Relaxed structures: AlAs

One point defect at a time was put into AlAs: As vacancy; Cu interstitial. The perfect cell has 36 atoms. Its lattice was held, and the atoms relaxed.

A neutral As vacancy in AlAs (P63mc), 36-atom cell, spin-polarized, relaxed in PBE (VASP):
{"group": "R3m", "cell": {"a": 12.135, "c": 19.941}, "sites": [["Al", "3a", 0, 0, 0.0924], ["Al", "3a", 0, 0, 0.4435], ["Al", "3a", 0, 0, 0.7781], ["Al", "9b", 0.1029, 0.2058, 0.9511], ["Al", "9b", 0.1099, 0.2198, 0.2743], ["Al", "9b", 0.111, 0.222, 0.6112], ["Al", "18c", 0.002, 0.3353, 0.4451], ["As", "3a", 0, 0, 0.3184], ["As", "3a", 0, 0, 0.6533], ["As", "9b", 0.1086, 0.2172, 0.1478], ["As", "9b", 0.1095, 0.2191, 0.824], ["As", "9b", 0.1107, 0.2214, 0.4863], ["As", "18c", 0.0017, 0.3346, 0.6529]]}

A neutral Cu interstitial in AlAs (P63mc), 36-atom cell, relaxed in PBE (VASP):
{"group": "R3m", "cell": {"a": 12.135, "c": 19.941}, "sites": [["Al", "9b", 0.1084, 0.2168, 0.3331], ["Al", "9b", 0.1105, 0.221, 0.6676], ["Al", "9b", 0.111, 0.2219, 0.0002], ["Al", "9b", 0.2174, 0.1087, 0.5002], ["Al", "9b", 0.2215, 0.443, 0.8326], ["Al", "9b", 0.222, 0.111, 0.8329], ["As", "9b", 0.1086, 0.5543, 0.8741], ["As", "9b", 0.1099, 0.555, 0.2096], ["As", "9b", 0.111, 0.2221, 0.8754], ["As", "9b", 0.2209, 0.4418, 0.3749], ["As", "9b", 0.2214, 0.4428, 0.0431], ["As", "9b", 0.2221, 0.4442, 0.7081], ["Cu", "3a", 0, 0, 0.2596]]}
